Relaxed structures: CaMoO4

The amount of N in CaMoO4 was varied, by putting it in place of one O atom in cells of 24 and 12 atoms. In each cell the atoms and the lattice relaxed.

CaMoO4 (I41/a), relaxed in PBE (VASP):
{"group": "I4_1/a", "origin": 2, "cell": {"a": 5.289, "c": 11.575}, "sites": [["Ca", "4b", 0, 0.25, 0.625], ["Mo", "4a", 0, 0.25, 0.125], ["O", "16f", 0.1462, 0.4934, 0.2089]]}

N substituting for O in CaMoO4 (I41/a), 6.25% N, spin-polarized, relaxed in PBE (VASP):
24
Lattice="-2.6647 2.6277 -5.8063 2.6407 -2.6721 -5.8155 -5.2924 -5.2867 -0.0312" pbc="T T T"
O -3.929 -4.547 -9.722
O -1.383 -0.779 -9.704
Ca -5.296 -2.674 -8.72
Ca -0.011 -2.667 -8.725
Mo -2.654 -0.019 -8.703
O -3.417 -6.631 -7.806
O -1.89 -4.047 -7.756
O -3.443 -1.319 -7.768
O -1.859 1.233 -7.702
O -4.511 -4.041 -6.804
O -0.83 -1.36 -6.789
Mo -0.014 -5.319 -5.832
Ca -2.656 -2.676 -5.828
Mo -0.085 -0.018 -5.838
O -1.304 -4.533 -4.867
N -4.055 -6.063 -4.842
O -4.023 -0.77 -4.845
O -1.361 0.776 -4.841
O -3.972 -3.406 -3.895
O -1.249 -1.852 -3.891
Mo -5.287 -2.655 -2.938
O -3.411 -3.946 -0.985
O -1.871 -1.376 -1
Ca -5.285 -5.283 -0.035

N substituting for O in CaMoO4 (I41/a), 12.5% N, spin-polarized, relaxed in PBE (VASP):
12
Lattice="-0.0141 5.3015 0.0439 -5.3057 0.014 -0.0252 2.6875 -2.6096 5.8226" pbc="T T T"
N -1.402 1.919 1.01
O -4.022 3.461 0.973
O -1.31 -0.704 1.934
O -3.853 0.844 1.911
Mo -2.606 0.039 2.914
Ca 0.025 2.688 2.954
O -3.403 -1.274 3.822
O -1.834 1.289 3.938
O -0.788 -1.301 4.851
O 0.819 1.293 4.862
Mo -0.054 0.043 5.807
Ca -2.629 2.698 5.835
